Relaxed structures: CaMg6Zn6

In CaMg6Zn6, one Mg atom in 18 (15-fold site) was replaced by Cd or Pb. All runs used one cell of 39 atoms, in which the atoms and the lattice relaxed.

CaMg6Zn6 (P6/mmm), relaxed in r2SCAN (our DFT code):
{"group": "P6/mmm", "cell": {"a": 5.386, "c": 9.632}, "sites": [["Ca", "1a", 0, 0, 0], ["Mg", "2c", "1/3", "2/3", 0], ["Mg", "2d", "1/3", "2/3", 0.5], ["Mg", "2e", 0, 0, 0.3472], ["Zn", "6i", 0, 0.5, 0.2396]]}

CaMg6Zn6 (P6/mmm), relaxed in PBEsol (our DFT code):
{"group": "P6/mmm", "cell": {"a": 5.362, "c": 9.605}, "sites": [["Ca", "1a", 0, 0, 0], ["Mg", "2c", "1/3", "2/3", 0], ["Mg", "2d", "1/3", "2/3", 0.5], ["Mg", "2e", 0, 0, 0.3469], ["Zn", "6i", 0, 0.5, 0.24]]}

CaMg6Zn6 (P6/mmm), relaxed in BEEF-vdW (VASP):
{"group": "P6/mmm", "cell": {"a": 5.484, "c": 9.78}, "sites": [["Ca", "1a", 0, 0, 0], ["Mg", "2c", "1/3", "2/3", 0], ["Mg", "2d", "1/3", "2/3", 0.5], ["Mg", "2e", 0, 0, 0.3494], ["Zn", "6i", 0, 0.5, 0.2405]]}

CaMg6Zn6 (P6/mmm), relaxed in HSE06 (our DFT code):
{"group": "P6/mmm", "cell": {"a": 5.454, "c": 9.763}, "sites": [["Ca", "1a", 0, 0, 0], ["Mg", "2c", "1/3", "2/3", 0], ["Mg", "2d", "1/3", "2/3", 0.5], ["Mg", "2e", 0, 0, 0.348], ["Zn", "6i", 0, 0.5, 0.24]]}

Cd substituting for Mg (15-fold site) in CaMg6Zn6 (P6/mmm), 1 in 18, relaxed in r2SCAN (our DFT code):
{"group": "P-62m", "cell": {"a": 9.324, "c": 9.623}, "sites": [["Ca", "3f", 0, 0.3329, 0], ["Cd", "1b", 0, 0, 0.5], ["Mg", "1a", 0, 0, 0], ["Mg", "2c", "1/3", "2/3", 0], ["Mg", "2d", "1/3", "2/3", 0.5], ["Mg", "3f", 0, 0.6654, 0], ["Mg", "3g", 0, 0.6712, 0.5], ["Mg", "6i", 0, 0.3336, 0.3467], ["Zn", "6i", 0, 0.8328, 0.2379], ["Zn", "12l", 0.167, 0.6677, 0.2403]]}

Cd substituting for Mg (15-fold site) in CaMg6Zn6 (P6/mmm), 1 in 18, relaxed in PBEsol (our DFT code):
{"group": "P-62m", "cell": {"a": 9.28, "c": 9.59}, "sites": [["Ca", "3f", 0, 0.333, 0], ["Cd", "1b", 0, 0, 0.5], ["Mg", "1a", 0, 0, 0], ["Mg", "2c", "1/3", "2/3", 0], ["Mg", "2d", "1/3", "2/3", 0.5], ["Mg", "3f", 0, 0.6655, 0], ["Mg", "3g", 0, 0.6718, 0.5], ["Mg", "6i", 0, 0.3336, 0.3464], ["Zn", "6i", 0, 0.833, 0.2387], ["Zn", "12l", 0.167, 0.6677, 0.2408]]}

Cd substituting for Mg (15-fold site) in CaMg6Zn6 (P6/mmm), 1 in 18, relaxed in BEEF-vdW (VASP):
{"group": "P-62m", "cell": {"a": 9.493, "c": 9.794}, "sites": [["Ca", "3f", 0, 0.3323, 0], ["Cd", "1b", 0, 0, 0.5], ["Mg", "1a", 0, 0, 0], ["Mg", "2c", "1/3", "2/3", 0], ["Mg", "2d", "1/3", "2/3", 0.5], ["Mg", "3f", 0, 0.6643, 0], ["Mg", "3g", 0, 0.67, 0.5], ["Mg", "6i", 0, 0.3336, 0.3489], ["Zn", "6i", 0, 0.8325, 0.2367], ["Zn", "12l", 0.1671, 0.6676, 0.2415]]}

Cd substituting for Mg (15-fold site) in CaMg6Zn6 (P6/mmm), 1 in 18, relaxed in HSE06 (our DFT code):
{"group": "P-62m", "cell": {"a": 9.446, "c": 9.746}, "sites": [["Ca", "3f", 0, 0.3329, 0], ["Cd", "1b", 0, 0, 0.5], ["Mg", "1a", 0, 0, 0], ["Mg", "2c", "1/3", "2/3", 0], ["Mg", "2d", "1/3", "2/3", 0.5], ["Mg", "3f", 0, 0.6653, 0], ["Mg", "3g", 0, 0.6708, 0.5], ["Mg", "6i", 0, 0.3337, 0.3473], ["Zn", "6i", 0, 0.8328, 0.2385], ["Zn", "12l", 0.1671, 0.6678, 0.2409]]}

Pb substituting for Mg (15-fold site) in CaMg6Zn6 (P6/mmm), 1 in 18, relaxed in r2SCAN (our DFT code):
{"group": "P-62m", "cell": {"a": 9.351, "c": 9.696}, "sites": [["Ca", "3f", 0, 0.6698, 0], ["Mg", "1a", 0, 0, 0], ["Mg", "2c", "1/3", "2/3", 0], ["Mg", "2d", "1/3", "2/3", 0.5], ["Mg", "3f", 0, 0.3388, 0], ["Mg", "3g", 0, 0.3323, 0.5], ["Mg", "6i", 0, 0.6641, 0.3455], ["Pb", "1b", 0, 0, 0.5], ["Zn", "6i", 0, 0.1696, 0.2303], ["Zn", "12l", 0.1682, 0.4987, 0.2404]]}

Pb substituting for Mg (15-fold site) in CaMg6Zn6 (P6/mmm), 1 in 18, relaxed in PBEsol (our DFT code):
{"group": "P-62m", "cell": {"a": 9.307, "c": 9.672}, "sites": [["Ca", "3f", 0, 0.6698, 0], ["Mg", "1a", 0, 0, 0], ["Mg", "2c", "1/3", "2/3", 0], ["Mg", "2d", "1/3", "2/3", 0.5], ["Mg", "3f", 0, 0.3388, 0], ["Mg", "3g", 0, 0.333, 0.5], ["Mg", "6i", 0, 0.6647, 0.3453], ["Pb", "1b", 0, 0, 0.5], ["Zn", "6i", 0, 0.1694, 0.2311], ["Zn", "12l", 0.168, 0.4991, 0.2408]]}

Pb substituting for Mg (15-fold site) in CaMg6Zn6 (P6/mmm), 1 in 18, relaxed in BEEF-vdW (VASP):
{"group": "P-62m", "cell": {"a": 9.528, "c": 9.869}, "sites": [["Ca", "3f", 0, 0.3297, 0], ["Mg", "1a", 0, 0, 0], ["Mg", "2c", "1/3", "2/3", 0], ["Mg", "2d", "1/3", "2/3", 0.5], ["Mg", "3f", 0, 0.66, 0], ["Mg", "3g", 0, 0.6648, 0.5], ["Mg", "6i", 0, 0.3356, 0.348], ["Pb", "1b", 0, 0, 0.5], ["Zn", "6i", 0, 0.8301, 0.2301], ["Zn", "12l", 0.1681, 0.6688, 0.2415]]}

Pb substituting for Mg (15-fold site) in CaMg6Zn6 (P6/mmm), 1 in 18, relaxed in HSE06 (our DFT code):
{"group": "P-62m", "cell": {"a": 9.469, "c": 9.826}, "sites": [["Ca", "3f", 0, 0.3302, 0], ["Mg", "1a", 0, 0, 0], ["Mg", "2c", "1/3", "2/3", 0], ["Mg", "2d", "1/3", "2/3", 0.5], ["Mg", "3f", 0, 0.6612, 0], ["Mg", "3g", 0, 0.6683, 0.5], ["Mg", "6i", 0, 0.3356, 0.3464], ["Pb", "1b", 0, 0, 0.5], ["Zn", "6i", 0, 0.831, 0.2312], ["Zn", "12l", 0.1681, 0.6694, 0.2409]]}
